Relaxed structures: ScNi2Zn

Films of ScNi2Zn with (110) faces were cut to different thicknesses. Each has the bulk's composition, and bare surfaces. The in-plane lattice was held at the bulk's, and all atoms relaxed.

The (110) surface of ScNi2Zn (P4/mmm), 4.4 Å film, relaxed in r2SCAN:
8
Lattice="5.5492 0 0 0 4.421 0 0 0 15.1992" pbc="T T F"
Zn 2.775 0 6.321
Sc 0 0 6.358
Ni 1.518 2.21 6.8
Ni 4.032 2.21 6.8
Ni 1.518 0 8.399
Ni 4.032 0 8.399
Sc 0 2.21 8.841
Zn 2.775 2.21 8.878

The (110) surface of ScNi2Zn (P4/mmm), 4.4 Å film, relaxed in PBEsol:
8
Lattice="5.5112 0 0 0 4.3983 0 0 0 15.1992" pbc="T T F"
Zn 2.756 0 6.322
Sc 0 0 6.363
Ni 1.495 2.199 6.804
Ni 4.016 2.199 6.804
Ni 1.495 0 8.396
Ni 4.016 0 8.396
Sc 0 2.199 8.837
Zn 2.756 2.199 8.877

The (110) surface of ScNi2Zn (P4/mmm), 6.6 Å film, relaxed in r2SCAN:
12
Lattice="5.5492 0 0 0 4.421 0 0 0 17.3984" pbc="T T F"
Sc 0 0 6.334
Zn 2.775 0 6.561
Ni 1.534 2.21 6.659
Ni 4.016 2.21 6.659
Ni 1.419 0 8.699
Ni 4.13 0 8.699
Sc 0 2.21 8.699
Zn 2.775 2.21 8.699
Ni 1.534 2.21 10.739
Ni 4.016 2.21 10.739
Zn 2.775 0 10.838
Sc 0 0 11.064

The (110) surface of ScNi2Zn (P4/mmm), 6.6 Å film, relaxed in PBEsol:
12
Lattice="5.5112 0 0 0 4.3983 0 0 0 17.3984" pbc="T T F"
Sc 0 0 6.354
Zn 2.756 0 6.565
Ni 1.512 2.199 6.664
Ni 4 2.199 6.664
Ni 1.405 0 8.699
Ni 4.107 0 8.699
Sc 0 2.199 8.699
Zn 2.756 2.199 8.699
Ni 1.512 2.199 10.735
Ni 4 2.199 10.735
Zn 2.756 0 10.833
Sc 0 0 11.044

The (110) surface of ScNi2Zn (P4/mmm), 8.8 Å film, relaxed in r2SCAN:
16
Lattice="5.5492 0 0 0 4.421 0 0 0 19.5975" pbc="T T F"
Sc 0 0 6.289
Zn 2.775 0 6.373
Ni 1.579 2.21 6.757
Ni 3.97 2.21 6.757
Ni 1.463 0 8.494
Ni 4.086 0 8.494
Sc 0 2.21 8.711
Zn 2.775 2.21 8.938
Zn 2.775 0 10.659
Sc 0 0 10.887
Ni 1.463 2.21 11.103
Ni 4.086 2.21 11.103
Ni 1.579 0 12.84
Ni 3.97 0 12.84
Zn 2.775 2.21 13.225
Sc 0 2.21 13.309

The (110) surface of ScNi2Zn (P4/mmm), 8.8 Å film, relaxed in PBEsol:
16
Lattice="5.5112 0 0 0 4.3983 0 0 0 19.5975" pbc="T T F"
Sc 0 0 6.307
Zn 2.756 0 6.378
Ni 1.556 2.199 6.773
Ni 3.956 2.199 6.773
Ni 1.448 0 8.491
Ni 4.063 0 8.491
Sc 0 2.199 8.723
Zn 2.756 2.199 8.945
Zn 2.756 0 10.652
Sc 0 0 10.874
Ni 1.448 2.199 11.107
Ni 4.063 2.199 11.107
Ni 1.556 0 12.825
Ni 3.956 0 12.825
Zn 2.756 2.199 13.22
Sc 0 2.199 13.29

The (110) surface of ScNi2Zn (P4/mmm), 11.0 Å film, relaxed in r2SCAN:
20
Lattice="5.5492 0 0 0 4.421 0 0 0 21.7967" pbc="T T F"
Sc 0 0 6.31
Zn 2.775 0 6.431
Ni 1.565 2.21 6.696
Ni 3.984 2.21 6.696
Ni 1.487 0 8.611
Ni 4.063 0 8.611
Sc 0 2.21 8.662
Zn 2.775 2.21 8.812
Sc 0 0 10.898
Zn 2.775 0 10.898
Ni 1.481 2.21 10.898
Ni 4.069 2.21 10.898
Zn 2.775 2.21 12.984
Sc 0 2.21 13.135
Ni 1.487 0 13.186
Ni 4.063 0 13.186
Ni 1.565 2.21 15.101
Ni 3.984 2.21 15.101
Zn 2.775 0 15.366
Sc 0 0 15.486

The (110) surface of ScNi2Zn (P4/mmm), 11.0 Å film, relaxed in PBEsol:
20
Lattice="5.5112 0 0 0 4.3983 0 0 0 21.7967" pbc="T T F"
Sc 0 0 6.338
Zn 2.756 0 6.445
Ni 1.541 2.199 6.712
Ni 3.97 2.199 6.712
Ni 1.47 0 8.619
Ni 4.041 0 8.619
Sc 0 2.199 8.677
Zn 2.756 2.199 8.819
Sc 0 0 10.898
Zn 2.756 0 10.898
Ni 1.464 2.199 10.898
Ni 4.047 2.199 10.898
Zn 2.756 2.199 12.978
Sc 0 2.199 13.12
Ni 1.47 0 13.177
Ni 4.041 0 13.177
Ni 1.541 2.199 15.085
Ni 3.97 2.199 15.085
Zn 2.756 0 15.351
Sc 0 0 15.458
